Orthorhombic InSb2AlP3As from first principles

InSb2AlP3As was derived from In3AlP3As (Amm2; itself made from InP by substitution) by replacing 66.7% of the In by Sb in an ordered pattern.

Our DFT code relaxed the cell in PBEsol, with our DFT code's soft PAW datasets, plane waves to 420 eV, Gaussian smearing of 0.1 eV. That geometry also served for the hybrid HSE06 (VASP).

Computing times, on virtual CPUs of a shared AMD EPYC server
Method | k-points | One run
PBEsol (our DFT code) | 9×5×5 | 39 s on 1 CPU
HLE17 (VASP) | 9×5×5 | not given
HSEsol (VASP) | 5×3×3 | not given
HSE06 (VASP) | 10×6×6 | not given
One run is the wall time to compute the 8-atom cell from scratch, at fixed geometry with those k-points, plus any analysis of its bands, orbitals and charges, which differs between methods. HSE06 (VASP) takes its exact exchange from every second k-point along each axis.

An atom moved by 1.1 Å as the cell relaxed, so its bonds may not be those that it was built with. A machine-learned potential finds that this structure, once disturbed, distorts and gains at least 124 meV per atom. The formation energy's elemental references include orthorhombic P. HSE06 tends to make a metal's bands too wide and its moments too large, so a GGA is often nearer to measurement. The density of states is a broadened average over interpolated bands, and can be 20% or more from the value at the Fermi level itself.

The crystal is orthorhombic (Amm2). Its primitive cell in POSCAR format:
InSb2AlP3As
1.0
0 -3.8773 0
-5.5924 0 4.3386
-5.5924 0 -4.3386
Al P As Sb In
1 3 1 2 1
Direct
0 0.894 0.894
0.5 0.7205 0.7205
0 0.6207 0.1769
0 0.1769 0.6207
0.5 0.0322 0.0322
0.5 0.0689 0.427
0.5 0.427 0.0689
0 0.5597 0.5597

Formation energy (eV/atom): PBEsol gives 0.098
Volume per atom (Å³): PBEsol gives 23.52
Density of states within 0.4 eV of E_F (states/eV per atom): PBEsol gives 0.43, HSE06 gives 0.35

It has no band gap in PBEsol. It has none in HSE06 either. r2SCAN in our DFT code has no result, as it relaxes the crystal to another structure. The hybrid HSE06 in our DFT code has no result, as its relaxation didn't settle in 14 steps.

At 0 K, PBEsol finds it unstable, with imaginary vibration at the zone centre (down to 55i cm⁻¹). In PBEsol it is unstable against its elements.